Relaxed structures: Ta3Nb3Pt2

Films of Ta3Nb3Pt2 with (10-10) faces were cut to different thicknesses. Each has the bulk's composition, and bare surfaces. Indices refer to the conventional cell of the ordered crystal (R32). On the cubic axes of the simpler crystal in which Nb and Ta aren't told apart, (10-10) is of the type {211}. The in-plane lattice was held at the bulk's, and all atoms relaxed.

The (10-10) surface of Ta3Nb3Pt2 (R32), 4.2 Å film, relaxed in r2SCAN:
16
Lattice="7.3024 0 0 0 8.9668 0 0 0 16.1747" pbc="T T F"
Nb 1.339 4.745 6.606
Ta 5.774 8.542 6.97
Ta 5.338 3.143 7.093
Pt 3.862 5.416 7.071
Nb 2.106 7.638 7.143
Pt 3.677 1.047 7.177
Nb 0.689 1.551 7.391
Ta 6.423 5.713 7.789
Ta 2.772 3.254 8.386
Nb 4.341 7.416 8.783
Nb 5.757 1.329 9.032
Pt 0.026 7.92 8.997
Pt 0.211 3.551 9.104
Ta 1.687 5.824 9.081
Ta 2.123 0.425 9.205
Nb 4.99 4.221 9.569

The (10-10) surface of Ta3Nb3Pt2 (R32), 4.2 Å film, relaxed in PBEsol:
16
Lattice="7.2588 0 0 0 8.8983 0 0 0 16.1747" pbc="T T F"
Nb 1.286 4.658 6.646
Ta 5.799 8.505 6.959
Ta 5.325 3.119 7.086
Pt 3.814 5.372 7.073
Nb 2.067 7.562 7.14
Pt 3.662 1.017 7.154
Nb 0.705 1.523 7.422
Ta 6.378 5.7 7.787
Ta 2.749 3.198 8.387
Nb 4.334 7.376 8.753
Nb 5.697 1.336 9.035
Pt 0.032 7.881 9.02
Pt 0.184 3.526 9.102
Ta 1.695 5.78 9.089
Ta 2.17 0.394 9.216
Nb 4.915 4.24 9.528

The (10-10) surface of Ta3Nb3Pt2 (R32), 6.3 Å film, relaxed in r2SCAN:
24
Lattice="7.3024 0 0 0 8.9668 0 0 0 18.2702" pbc="T T F"
Nb 1.128 4.376 6.655
Ta 6.195 8.84 6.758
Ta 5.421 3.17 7.113
Nb 1.828 7.633 7.061
Pt 3.665 0.887 7.195
Pt 3.643 5.245 7.228
Nb 0.803 1.472 7.559
Ta 6.514 5.923 7.584
Nb 4.614 7.476 8.53
Ta 2.671 2.989 8.634
Nb 5.553 1.494 9.135
Pt 0.015 3.749 9.111
Ta 1.777 5.978 9.135
Pt 0.015 8.207 9.159
Ta 2.671 0 9.636
Nb 4.614 4.479 9.74
Nb 0.803 1.517 10.711
Ta 6.514 6.033 10.686
Pt 3.643 6.711 11.042
Pt 3.665 2.102 11.075
Nb 1.828 4.323 11.209
Ta 5.421 8.786 11.158
Ta 6.195 3.116 11.513
Nb 1.128 7.58 11.616

The (10-10) surface of Ta3Nb3Pt2 (R32), 6.3 Å film, relaxed in PBEsol:
24
Lattice="7.2588 0 0 0 8.8983 0 0 0 18.2702" pbc="T T F"
Nb 1.125 4.345 6.689
Ta 6.143 8.779 6.765
Ta 5.394 3.138 7.117
Nb 1.821 7.579 7.076
Pt 3.63 0.868 7.204
Pt 3.639 5.215 7.229
Nb 0.792 1.458 7.572
Ta 6.474 5.883 7.6
Nb 4.587 7.424 8.545
Ta 2.66 2.968 8.624
Nb 5.513 1.483 9.135
Pt 0.015 3.714 9.117
Ta 1.771 5.932 9.135
Pt 0.015 8.15 9.153
Ta 2.66 8.896 9.647
Nb 4.587 4.44 9.726
Nb 0.792 1.508 10.698
Ta 6.474 5.981 10.67
Pt 3.639 6.65 11.041
Pt 3.63 2.098 11.066
Nb 1.821 4.286 11.195
Ta 5.394 8.726 11.153
Ta 6.143 3.085 11.505
Nb 1.125 7.52 11.582

The (10-10) surface of Ta3Nb3Pt2 (R32), 8.4 Å film, relaxed in r2SCAN:
32
Lattice="7.3024 0 0 0 8.9668 0 0 0 20.3658" pbc="T T F"
Nb 1.063 4.326 6.658
Ta 6.227 8.829 6.767
Nb 1.724 7.667 7.01
Ta 5.541 3.191 7.072
Pt 3.641 0.83 7.211
Pt 3.637 5.221 7.234
Nb 0.767 1.501 7.539
Ta 6.53 5.96 7.554
Nb 4.583 7.447 8.521
Ta 2.724 2.953 8.577
Ta 1.788 6.038 9.133
Nb 5.555 1.56 9.153
Pt 0.025 3.8 9.205
Pt 0.005 8.211 9.233
Nb 4.594 4.435 9.693
Ta 2.714 8.911 9.654
Nb 0.943 1.543 10.673
Ta 6.366 6.034 10.712
Pt 3.656 6.733 11.133
Pt 3.676 2.178 11.161
Nb 1.903 4.418 11.213
Ta 5.439 8.906 11.232
Ta 6.375 3.025 11.789
Nb 0.932 7.497 11.845
Ta 2.879 0.018 12.812
Nb 4.418 4.477 12.827
Pt 7.288 0.757 13.132
Pt 7.293 5.148 13.155
Ta 1.889 2.787 13.293
Nb 5.375 7.278 13.356
Ta 2.576 6.116 13.599
Nb 4.714 1.652 13.707

The (10-10) surface of Ta3Nb3Pt2 (R32), 8.4 Å film, relaxed in PBEsol:
32
Lattice="7.2588 0 0 0 8.8983 0 0 0 20.3658" pbc="T T F"
Nb 1.064 4.292 6.692
Ta 6.182 8.759 6.788
Nb 1.712 7.611 7.032
Ta 5.511 3.166 7.087
Pt 3.611 0.824 7.223
Pt 3.627 5.189 7.243
Nb 0.768 1.49 7.555
Ta 6.485 5.915 7.569
Nb 4.55 7.395 8.535
Ta 2.712 2.935 8.585
Ta 1.776 5.987 9.135
Nb 5.519 1.54 9.159
Pt 0.021 3.762 9.208
Pt 0.007 8.152 9.233
Nb 4.568 4.402 9.696
Ta 2.698 8.845 9.661
Nb 0.939 1.531 10.67
Ta 6.328 5.986 10.705
Pt 3.637 6.679 11.133
Pt 3.65 2.17 11.157
Nb 1.89 4.392 11.207
Ta 5.406 8.844 11.231
Ta 6.342 2.998 11.781
Nb 0.92 7.435 11.831
Ta 2.856 0.017 12.797
Nb 4.397 4.442 12.811
Pt 7.257 0.743 13.122
Pt 7.241 5.108 13.143
Ta 1.881 2.767 13.279
Nb 5.342 7.22 13.334
Ta 2.552 6.072 13.578
Nb 4.693 1.641 13.674

The (10-10) surface of Ta3Nb3Pt2 (R32), 10.5 Å film, relaxed in r2SCAN:
40
Lattice="7.3024 0 0 0 8.9668 0 0 0 22.4614" pbc="T T F"
Nb 1.088 4.298 6.655
Ta 6.196 8.801 6.761
Nb 1.689 7.65 7.003
Ta 5.571 3.174 7.072
Pt 3.621 0.818 7.215
Pt 3.658 5.209 7.226
Nb 0.767 1.497 7.527
Ta 6.531 5.958 7.533
Nb 4.577 7.435 8.549
Ta 2.72 2.953 8.599
Nb 5.534 1.565 9.112
Ta 1.801 6.036 9.091
Pt 0.02 3.793 9.213
Pt 0.005 8.213 9.233
Ta 2.708 8.923 9.642
Nb 4.589 4.44 9.682
Nb 0.93 1.518 10.661
Ta 6.393 6 10.678
Ta 5.433 0 11.231
Pt 3.663 2.202 11.243
Nb 1.891 4.483 11.231
Pt 3.663 6.765 11.218
Ta 6.393 2.967 11.784
Nb 0.93 7.449 11.8
Ta 2.708 0.044 12.82
Nb 4.589 4.527 12.779
Pt 0.005 0.754 13.228
Pt 0.02 5.174 13.249
Nb 5.534 7.401 13.35
Ta 1.801 2.931 13.37
Nb 4.577 1.532 13.913
Ta 2.72 6.014 13.863
Ta 6.531 3.008 14.928
Nb 0.767 7.47 14.934
Pt 3.658 3.758 15.235
Pt 3.621 8.148 15.247
Ta 5.571 5.792 15.39
Nb 1.689 1.317 15.458
Ta 6.196 0.165 15.7
Nb 1.088 4.669 15.807

The (10-10) surface of Ta3Nb3Pt2 (R32), 10.5 Å film, relaxed in PBEsol:
40
Lattice="7.2588 0 0 0 8.8983 0 0 0 22.4614" pbc="T T F"
Nb 1.089 4.263 6.702
Ta 6.145 8.736 6.793
Nb 1.683 7.599 7.035
Ta 5.541 3.152 7.089
Pt 3.592 0.812 7.228
Pt 3.648 5.176 7.239
Nb 0.761 1.488 7.55
Ta 6.493 5.915 7.56
Ta 2.709 2.928 8.613
Nb 4.545 7.378 8.567
Nb 5.494 1.548 9.125
Ta 1.791 5.986 9.101
Pt 0.017 3.754 9.226
Pt 0.006 8.159 9.24
Nb 4.564 4.406 9.69
Ta 2.692 8.854 9.653
Nb 0.925 1.51 10.668
Ta 6.354 5.957 10.677
Ta 5.398 0 11.231
Pt 3.641 2.191 11.244
Nb 1.883 4.449 11.231
Pt 3.641 6.707 11.217
Ta 6.354 2.942 11.784
Nb 0.925 7.388 11.794
Ta 2.692 0.044 12.808
Nb 4.564 4.492 12.771
Pt 0.006 0.74 13.221
Pt 0.017 5.144 13.235
Nb 5.494 7.35 13.336
Ta 1.791 2.912 13.36
Ta 2.709 5.971 13.848
Nb 4.545 1.521 13.895
Ta 6.493 2.984 14.901
Nb 0.761 7.41 14.912
Pt 3.648 3.722 15.222
Pt 3.592 8.086 15.233
Nb 1.683 1.299 15.427
Ta 5.541 5.747 15.372
Ta 6.145 0.162 15.668
Nb 1.089 4.635 15.76
